Relaxed structures: TiMoCo

Films of TiMoCo with (010) faces were cut to different thicknesses. Each has the bulk's composition, and bare surfaces. Indices refer to the conventional cell of the ordered crystal (Ima2). On the tetragonal axes of the simpler crystal in which Ti and Mo aren't told apart, (010) is of the type {100}. The in-plane lattice was held at the bulk's, and all atoms relaxed.

TiMoCo (Ima2), relaxed in r2SCAN:
{"group": "Ima2", "cell": {"a": 4.848, "b": 5.86, "c": 5.905}, "sites": [["Co", "4a", 0, 0, 0.2495], ["Mo", "4b", 0.25, 0.6598, 0.0905], ["Ti", "4b", 0.25, 0.1587, 0.9099]]}

The (010) surface of TiMoCo (Ima2), 5.8 Å film, relaxed in r2SCAN:
12
Lattice="5.9037 0 0 0 4.8472 0 0 0 17.7804" pbc="T T F"
Ti 3.368 3.635 6.66
Mo 5.419 1.212 6.795
Co 1.511 2.424 7.354
Co 1.511 4.846 7.354
Mo 5.364 3.635 8.325
Ti 3.491 1.212 8.419
Ti 0.539 1.212 9.361
Mo 2.412 3.635 9.456
Co 4.463 2.424 10.426
Co 4.463 4.846 10.426
Mo 2.467 1.212 10.986
Ti 0.416 3.635 11.12

The (010) surface of TiMoCo (Ima2), 8.8 Å film, relaxed in r2SCAN:
18
Lattice="5.9037 0 0 0 4.8472 0 0 0 20.7011" pbc="T T F"
Ti 3.39 3.635 6.622
Mo 5.381 1.212 6.799
Co 1.521 0 7.378
Co 1.521 2.423 7.378
Mo 5.377 3.635 8.303
Ti 3.479 1.212 8.404
Ti 0.527 1.212 9.413
Mo 2.417 3.635 9.398
Co 4.431 0 10.351
Co 4.431 2.424 10.351
Mo 2.417 1.212 11.303
Ti 0.527 3.635 11.288
Ti 3.479 3.635 12.297
Mo 5.377 1.212 12.398
Co 1.521 0 13.323
Co 1.521 2.424 13.323
Mo 5.381 3.635 13.902
Ti 3.39 1.212 14.079

The (010) surface of TiMoCo (Ima2), 11.7 Å film, relaxed in r2SCAN:
24
Lattice="5.9037 0 0 0 4.8472 0 0 0 23.6218" pbc="T T F"
Ti 3.403 3.635 6.622
Mo 5.372 1.212 6.794
Co 1.522 0.002 7.362
Co 1.522 2.422 7.362
Mo 5.379 3.635 8.309
Ti 3.489 1.212 8.404
Ti 0.548 1.212 9.393
Mo 2.388 3.635 9.378
Co 4.426 2.438 10.375
Co 4.426 4.832 10.375
Mo 2.431 1.212 11.298
Ti 0.515 3.635 11.269
Mo 5.383 1.212 12.324
Ti 3.467 3.635 12.352
Co 1.475 2.438 13.247
Co 1.475 4.832 13.247
Ti 3.5 1.212 14.228
Mo 5.34 3.635 14.244
Ti 0.537 1.212 15.218
Mo 2.428 3.635 15.313
Co 4.474 0.002 16.26
Co 4.474 2.422 16.26
Mo 2.42 1.212 16.827
Ti 0.451 3.635 17
